Relaxed structures: KGa

Films of KGa were cut with (001), (010) or (110) faces. Each has the bulk's composition, and bare surfaces. The in-plane lattice was held at the bulk's, and all atoms relaxed.

KGa (Pnma), relaxed in PBEsol:
{"group": "Pnma", "cell": {"a": 9.895, "b": 4.463, "c": 6.368}, "sites": [["Ga", "4c", 0.0222, 0.25, 0.5627], ["K", "4c", 0.1751, 0.25, 0.0671]]}

The (001) surface of KGa (Pnma), 12.7 Å film, relaxed in PBEsol:
16
Lattice="9.8988 0 0 0 4.463 0 0 0 23.4271" pbc="T T F"
K 2.964 3.347 6.493
Ga 0.257 1.116 6.705
K 6.842 1.116 7.371
Ga 9.692 3.347 7.508
Ga 4.819 3.347 9.503
K 1.716 1.116 9.788
Ga 5.118 1.116 10.396
K 8.187 3.347 10.659
K 3.237 3.347 12.768
Ga 0.169 1.116 13.031
K 6.665 1.116 13.64
Ga 9.769 3.347 13.924
Ga 4.743 3.347 15.919
K 1.892 1.116 16.056
Ga 5.206 1.116 16.722
K 7.914 3.347 16.934

The (001) surface of KGa (Pnma), 12.7 Å film, relaxed in r2SCAN:
16
Lattice="10.0326 0 0 0 4.4648 0 0 0 23.4271" pbc="T T F"
K 2.992 3.349 6.504
Ga 0.259 1.116 6.711
K 6.959 1.116 7.337
Ga 9.832 3.349 7.479
Ga 4.877 3.349 9.504
K 1.73 1.116 9.813
Ga 5.188 1.116 10.348
K 8.294 3.349 10.64
K 3.277 3.349 12.787
Ga 0.171 1.116 13.08
K 6.746 1.116 13.614
Ga 9.893 3.349 13.923
Ga 4.816 3.349 15.948
K 1.942 1.116 16.09
Ga 5.275 1.116 16.716
K 8.009 3.349 16.923

The (010) surface of KGa (Pnma), 8.9 Å film, relaxed in PBEsol:
16
Lattice="6.3661 0 0 0 9.8988 0 0 0 19.6951" pbc="T T F"
K 0.562 1.863 6.387
K 2.621 6.812 6.387
Ga 3.818 0.308 6.788
Ga 5.731 5.257 6.788
K 3.638 3.227 8.82
Ga 0.529 4.697 8.774
K 5.911 8.177 8.82
Ga 2.654 9.646 8.774
Ga 3.712 0.253 10.921
K 0.455 1.722 10.875
Ga 5.837 5.202 10.921
K 2.728 6.672 10.875
Ga 0.635 4.641 12.908
Ga 2.548 9.591 12.908
K 3.745 3.087 13.308
K 5.804 8.036 13.308

The (010) surface of KGa (Pnma), 8.9 Å film, relaxed in r2SCAN:
16
Lattice="6.4134 0 0 0 10.0326 0 0 0 19.6951" pbc="T T F"
K 0.469 1.847 6.345
K 2.737 6.863 6.345
Ga 3.722 0.282 6.733
Ga 5.898 5.298 6.733
K 3.642 3.273 8.772
Ga 0.501 4.746 8.776
K 5.978 8.289 8.772
Ga 2.706 9.762 8.776
Ga 3.708 0.271 10.919
K 0.435 1.743 10.923
Ga 5.912 5.287 10.919
K 2.772 6.759 10.923
Ga 0.515 4.734 12.962
Ga 2.691 9.751 12.962
K 3.676 3.169 13.351
K 5.944 8.185 13.351
